Relaxed structures: BaPtAu4

Hydrostatic pressure was applied to BaPtAu4. The atoms and the lattice relaxed at each pressure.

BaPtAu4 (Cmmm), relaxed in optB88-vdW (VASP):
{"group": "Cmmm", "cell": {"a": 5.837, "b": 9.904, "c": 4.56}, "sites": [["Au", "4f", 0.25, 0.25, 0.5], ["Au", "4i", 0, 0.3411, 0], ["Ba", "2a", 0, 0, 0], ["Pt", "2c", 0, 0.5, 0.5]]}

BaPtAu4 (Cmmm), relaxed in SCAN+rVV10 (VASP):
{"group": "Cmmm", "cell": {"a": 5.781, "b": 9.725, "c": 4.426}, "sites": [["Au", "4f", 0.25, 0.25, 0.5], ["Au", "4i", 0, 0.3417, 0], ["Ba", "2a", 0, 0, 0], ["Pt", "2c", 0, 0.5, 0.5]]}

BaPtAu4 (Cmmm), relaxed in HISS (our DFT code):
{"group": "Cmmm", "cell": {"a": 5.767, "b": 9.86, "c": 4.545}, "sites": [["Au", "4f", 0.25, 0.25, 0.5], ["Au", "4i", 0, 0.3417, 0], ["Ba", "2a", 0, 0, 0], ["Pt", "2c", 0, 0.5, 0.5]]}

BaPtAu4 (Cmmm), relaxed in LDA (SIESTA):
{"group": "Cmmm", "cell": {"a": 5.661, "b": 9.687, "c": 4.47}, "sites": [["Au", "4f", 0.25, 0.25, 0.5], ["Au", "4i", 0, 0.3392, 0], ["Ba", "2a", 0, 0, 0], ["Pt", "2c", 0, 0.5, 0.5]]}

BaPtAu4 (Cmmm), at 1 GPa, relaxed in r2SCAN (our DFT code):
{"group": "Cmmm", "cell": {"a": 5.78, "b": 9.834, "c": 4.5}, "sites": [["Au", "4f", 0.25, 0.25, 0.5], ["Au", "4i", 0, 0.3411, 0], ["Ba", "2a", 0, 0, 0], ["Pt", "2c", 0, 0.5, 0.5]]}

BaPtAu4 (Cmmm), at 1 GPa, relaxed in PBEsol (our DFT code):
{"group": "Cmmm", "cell": {"a": 5.69, "b": 9.737, "c": 4.471}, "sites": [["Au", "4f", 0.25, 0.25, 0.5], ["Au", "4i", 0, 0.3403, 0], ["Ba", "2a", 0, 0, 0], ["Pt", "2c", 0, 0.5, 0.5]]}

BaPtAu4 (Cmmm), at 1 GPa, relaxed in optB88-vdW (VASP):
{"group": "Cmmm", "cell": {"a": 5.802, "b": 9.878, "c": 4.552}, "sites": [["Au", "4f", 0.25, 0.25, 0.5], ["Au", "4i", 0, 0.3408, 0], ["Ba", "2a", 0, 0, 0], ["Pt", "2c", 0, 0.5, 0.5]]}

BaPtAu4 (Cmmm), at 1 GPa, relaxed in SCAN+rVV10 (VASP):
{"group": "Cmmm", "cell": {"a": 5.744, "b": 9.706, "c": 4.422}, "sites": [["Au", "4f", 0.25, 0.25, 0.5], ["Au", "4i", 0, 0.3414, 0], ["Ba", "2a", 0, 0, 0], ["Pt", "2c", 0, 0.5, 0.5]]}

BaPtAu4 (Cmmm), at 1 GPa, relaxed in HSE06 (our DFT code):
{"group": "Cmmm", "cell": {"a": 5.756, "b": 9.837, "c": 4.535}, "sites": [["Au", "4f", 0.25, 0.25, 0.5], ["Au", "4i", 0, 0.3414, 0], ["Ba", "2a", 0, 0, 0], ["Pt", "2c", 0, 0.5, 0.5]]}

BaPtAu4 (Cmmm), at 1 GPa, relaxed in HISS (our DFT code):
{"group": "Cmmm", "cell": {"a": 5.744, "b": 9.829, "c": 4.535}, "sites": [["Au", "4f", 0.25, 0.25, 0.5], ["Au", "4i", 0, 0.3414, 0], ["Ba", "2a", 0, 0, 0], ["Pt", "2c", 0, 0.5, 0.5]]}

BaPtAu4 (Cmmm), at 2 GPa, relaxed in r2SCAN (our DFT code):
{"group": "Cmmm", "cell": {"a": 5.751, "b": 9.808, "c": 4.493}, "sites": [["Au", "4f", 0.25, 0.25, 0.5], ["Au", "4i", 0, 0.3408, 0], ["Ba", "2a", 0, 0, 0], ["Pt", "2c", 0, 0.5, 0.5]]}

BaPtAu4 (Cmmm), at 2 GPa, relaxed in PBEsol (our DFT code):
{"group": "Cmmm", "cell": {"a": 5.669, "b": 9.709, "c": 4.464}, "sites": [["Au", "4f", 0.25, 0.25, 0.5], ["Au", "4i", 0, 0.34, 0], ["Ba", "2a", 0, 0, 0], ["Pt", "2c", 0, 0.5, 0.5]]}

BaPtAu4 (Cmmm), at 2 GPa, relaxed in optB88-vdW (VASP):
{"group": "Cmmm", "cell": {"a": 5.773, "b": 9.851, "c": 4.545}, "sites": [["Au", "4f", 0.25, 0.25, 0.5], ["Au", "4i", 0, 0.3405, 0], ["Ba", "2a", 0, 0, 0], ["Pt", "2c", 0, 0.5, 0.5]]}

BaPtAu4 (Cmmm), at 2 GPa, relaxed in SCAN+rVV10 (VASP):
{"group": "Cmmm", "cell": {"a": 5.709, "b": 9.69, "c": 4.42}, "sites": [["Au", "4f", 0.25, 0.25, 0.5], ["Au", "4i", 0, 0.3413, 0], ["Ba", "2a", 0, 0, 0], ["Pt", "2c", 0, 0.5, 0.5]]}

BaPtAu4 (Cmmm), at 2 GPa, relaxed in HSE06 (our DFT code):
{"group": "Cmmm", "cell": {"a": 5.734, "b": 9.804, "c": 4.526}, "sites": [["Au", "4f", 0.25, 0.25, 0.5], ["Au", "4i", 0, 0.3411, 0], ["Ba", "2a", 0, 0, 0], ["Pt", "2c", 0, 0.5, 0.5]]}

BaPtAu4 (Cmmm), at 2 GPa, relaxed in HISS (our DFT code):
{"group": "Cmmm", "cell": {"a": 5.722, "b": 9.798, "c": 4.526}, "sites": [["Au", "4f", 0.25, 0.25, 0.5], ["Au", "4i", 0, 0.3411, 0], ["Ba", "2a", 0, 0, 0], ["Pt", "2c", 0, 0.5, 0.5]]}

BaPtAu4 (Cmmm), at 4 GPa, relaxed in r2SCAN (our DFT code):
{"group": "Cmmm", "cell": {"a": 5.705, "b": 9.754, "c": 4.48}, "sites": [["Au", "4f", 0.25, 0.25, 0.5], ["Au", "4i", 0, 0.3403, 0], ["Ba", "2a", 0, 0, 0], ["Pt", "2c", 0, 0.5, 0.5]]}

BaPtAu4 (Cmmm), at 4 GPa, relaxed in PBEsol (our DFT code):
{"group": "Cmmm", "cell": {"a": 5.632, "b": 9.655, "c": 4.451}, "sites": [["Au", "4f", 0.25, 0.25, 0.5], ["Au", "4i", 0, 0.3397, 0], ["Ba", "2a", 0, 0, 0], ["Pt", "2c", 0, 0.5, 0.5]]}

BaPtAu4 (Cmmm), at 4 GPa, relaxed in optB88-vdW (VASP):
{"group": "Cmmm", "cell": {"a": 5.726, "b": 9.795, "c": 4.529}, "sites": [["Au", "4f", 0.25, 0.25, 0.5], ["Au", "4i", 0, 0.34, 0], ["Ba", "2a", 0, 0, 0], ["Pt", "2c", 0, 0.5, 0.5]]}

BaPtAu4 (Cmmm), at 4 GPa, relaxed in SCAN+rVV10 (VASP):
{"group": "Cmmm", "cell": {"a": 5.665, "b": 9.643, "c": 4.408}, "sites": [["Au", "4f", 0.25, 0.25, 0.5], ["Au", "4i", 0, 0.3408, 0], ["Ba", "2a", 0, 0, 0], ["Pt", "2c", 0, 0.5, 0.5]]}

BaPtAu4 (Cmmm), at 4 GPa, relaxed in HSE06 (our DFT code):
{"group": "Cmmm", "cell": {"a": 5.691, "b": 9.748, "c": 4.508}, "sites": [["Au", "4f", 0.25, 0.25, 0.5], ["Au", "4i", 0, 0.3406, 0], ["Ba", "2a", 0, 0, 0], ["Pt", "2c", 0, 0.5, 0.5]]}

BaPtAu4 (Cmmm), at 4 GPa, relaxed in HISS (our DFT code):
{"group": "Cmmm", "cell": {"a": 5.681, "b": 9.742, "c": 4.508}, "sites": [["Au", "4f", 0.25, 0.25, 0.5], ["Au", "4i", 0, 0.3405, 0], ["Ba", "2a", 0, 0, 0], ["Pt", "2c", 0, 0.5, 0.5]]}

BaPtAu4 (Cmmm), at 4 GPa, relaxed in LDA (SIESTA):
{"group": "Cmmm", "cell": {"a": 5.595, "b": 9.589, "c": 4.447}, "sites": [["Au", "4f", 0.25, 0.25, 0.5], ["Au", "4i", 0, 0.3387, 0], ["Ba", "2a", 0, 0, 0], ["Pt", "2c", 0, 0.5, 0.5]]}
